Crystal record: Co2P2SeS (P21)

Co2P2SeS was modelled from RhPSe (P213) by replacing Rh by Co, then replacing 50% of the Se by S in an ordered pattern.

We optimised the atoms and lattice with plane-wave r2SCAN in our DFT code, keeping the symmetry. For comparison we relaxed it with the hybrid HSE06 (VASP) and PBEsol (VASP).

Computing times, on virtual CPUs of a shared AMD EPYC server
Method | k-points | One run
r2SCAN (our DFT code) | 5×5×5 | 95 s on 1 CPU
PBEsol (VASP) | 5×5×5 | not given
r2SCAN+rVV10 (our DFT code) | 5×5×5 | 52 s on 1 CPU
HSEsol (our DFT code) | 3×3×3 | 1.8 min on 1 CPU
HSE06 (VASP) | 3×3×3 | not given
One run is the wall time to compute the 12-atom cell from scratch, at fixed geometry with those k-points, plus any analysis of its bands, orbitals and charges, which differs between methods. Semilocal runs correct the energies, forces and stresses of HSEsol (our DFT code) and HSE06 (VASP) for a coarse k-mesh, and a single run's time leaves them out.

The properties listed below are for a state with no moment on Co. The formation energy's elemental references include orthorhombic P and the S8 molecule. The HSE06 k-mesh is coarse, which can put its gap about 0.05 eV off.

Property | r2SCAN | HSE06 | PBEsol
Band gap (eV) | 1.22 | 1.82 | 0.91
Formation energy (eV/atom) | −0.520 | −0.522 | −0.612
Volume per atom (Å³) | 13.85 | 13.67 | 13.38
Mean static permittivity | 22.0 | n/a | 28.8
Bulk modulus (GPa) | n/a | n/a | 168
Harmonic-mean electron mass (m_e) | n/a | n/a | 1.865

In r2SCAN the gap is indirect; the valence edge is mainly P p, Co d and Se p; the conduction edge is mainly Co d.

At 0 K, r2SCAN finds no imaginary vibration at the zone centre. Its r2SCAN energy of mixing from CoPSe and CoPS in the P213 structure is +15 meV/atom.

The crystal is monoclinic (P21). Its primitive cell in extended XYZ format, in Å:
12
Lattice="5.4984 0 0 0 5.4996 -0.0159 0 -0.0159 5.4961" pbc="T T T"
P 3.405 3.408 3.392
P 4.873 2.139 0.619
P 0.655 4.826 2.08
P 2.124 0.595 4.869
Se 2.094 2.086 2.086
Se 4.843 0.648 3.402
S 0.635 3.372 4.85
S 3.384 4.861 0.622
Co 0.034 0.01 0.056
Co 2.705 5.423 2.753
Co 2.784 2.724 5.432
Co 5.454 2.811 2.719